Relaxed structures: Co2PtPd

Films of Co2PtPd with (110) faces were cut to different thicknesses. Each has the bulk's composition, and bare surfaces. The in-plane lattice was held at the bulk's, and all atoms relaxed.

Co2PtPd (P4/mmm), spin-polarized, relaxed in r2SCAN:
{"group": "P4/mmm", "cell": {"a": 2.662, "c": 14.95}, "sites": [["Co", "1a", 0, 0, 0], ["Co", "1b", 0, 0, 0.5], ["Co", "2g", 0, 0, 0.2497], ["Pd", "2h", 0.5, 0.5, 0.1244], ["Pt", "2h", 0.5, 0.5, 0.3744]]}

The (110) surface of Co2PtPd (P4/mmm), 3.7 Å film, spin-polarized, relaxed in r2SCAN:
16
Lattice="14.9538 0 0 0 3.7654 0 0 0 14.8699" pbc="T T F"
Pd 1.857 0 6.463
Pt 5.639 0 6.487
Pt 9.315 0 6.487
Pd 13.097 0 6.463
Co 0 1.883 6.638
Co 3.775 1.883 6.63
Co 7.477 1.883 6.587
Co 11.179 1.883 6.63
Co 0 0 8.232
Co 3.775 0 8.24
Co 11.179 0 8.24
Co 7.477 0 8.283
Pd 1.857 1.883 8.407
Pt 5.639 1.883 8.382
Pt 9.315 1.883 8.382
Pd 13.097 1.883 8.407

The (110) surface of Co2PtPd (P4/mmm), 5.6 Å film, spin-polarized, relaxed in r2SCAN:
24
Lattice="14.9538 0 0 0 3.7654 0 0 0 16.7399" pbc="T T F"
Pd 1.873 0 6.413
Pd 13.081 0 6.413
Pt 5.605 0 6.467
Pt 9.349 0 6.467
Co 7.477 1.883 6.543
Co 0 1.883 6.637
Co 3.768 1.883 6.586
Co 11.186 1.883 6.586
Co 0 0 8.37
Co 3.726 0 8.37
Co 7.477 0 8.37
Co 11.228 0 8.37
Pd 1.889 1.883 8.37
Pt 5.625 1.883 8.37
Pt 9.329 1.883 8.37
Pd 13.065 1.883 8.37
Co 0 1.883 10.103
Co 3.768 1.883 10.153
Co 7.477 1.883 10.197
Co 11.186 1.883 10.153
Pd 1.873 0 10.327
Pt 5.605 0 10.273
Pt 9.349 0 10.273
Pd 13.081 0 10.327

The (110) surface of Co2PtPd (P4/mmm), 7.5 Å film, spin-polarized, relaxed in r2SCAN:
32
Lattice="14.9538 0 0 0 3.7654 0 0 0 18.6098" pbc="T T F"
Pd 1.863 0 6.396
Pd 13.091 0 6.396
Pt 5.607 0 6.455
Pt 9.347 0 6.455
Co 0 1.883 6.589
Co 3.753 1.883 6.559
Co 7.477 1.883 6.553
Co 11.201 1.883 6.559
Co 0 0 8.339
Co 3.724 0 8.309
Co 7.477 0 8.317
Co 11.23 0 8.309
Pd 1.87 1.883 8.339
Pd 13.084 1.883 8.339
Pt 5.598 1.883 8.351
Pt 9.356 1.883 8.351
Pd 1.87 0 10.271
Pt 5.598 0 10.259
Pt 9.356 0 10.259
Pd 13.084 0 10.271
Co 0 1.883 10.271
Co 3.724 1.883 10.301
Co 7.477 1.883 10.293
Co 11.23 1.883 10.301
Co 0 0 12.021
Co 3.753 0 12.051
Co 7.477 0 12.056
Co 11.201 0 12.051
Pd 1.863 1.883 12.213
Pt 5.607 1.883 12.155
Pt 9.347 1.883 12.155
Pd 13.091 1.883 12.213

The (110) surface of Co2PtPd (P4/mmm), 9.3 Å film, spin-polarized, relaxed in r2SCAN:
40
Lattice="14.9538 0 0 0 3.7654 0 0 0 20.4797" pbc="T T F"
Pd 1.87 0 6.374
Pt 5.612 0 6.431
Pt 9.342 0 6.431
Pd 13.084 0 6.374
Co 3.768 1.883 6.54
Co 7.477 1.883 6.52
Co 11.186 1.883 6.54
Co 0 1.883 6.566
Co 0 0 8.296
Co 3.726 0 8.298
Co 7.477 0 8.314
Co 11.227 0 8.298
Pd 1.867 1.883 8.322
Pt 5.605 1.883 8.34
Pt 9.349 1.883 8.34
Pd 13.087 1.883 8.322
Pd 1.854 0 10.24
Pt 5.588 0 10.24
Pt 9.366 0 10.24
Pd 13.099 0 10.24
Co 0 1.883 10.24
Co 3.727 1.883 10.24
Co 7.477 1.883 10.24
Co 11.227 1.883 10.24
Pt 5.605 1.883 12.14
Pt 9.349 1.883 12.14
Co 0 0 12.183
Co 3.726 0 12.182
Co 7.477 0 12.165
Co 11.227 0 12.182
Pd 1.867 1.883 12.157
Pd 13.087 1.883 12.157
Co 0 1.883 13.914
Co 3.768 1.883 13.939
Co 11.186 1.883 13.939
Pt 5.612 0 14.049
Pt 9.342 0 14.049
Co 7.477 1.883 13.96
Pd 1.87 0 14.105
Pd 13.084 0 14.105
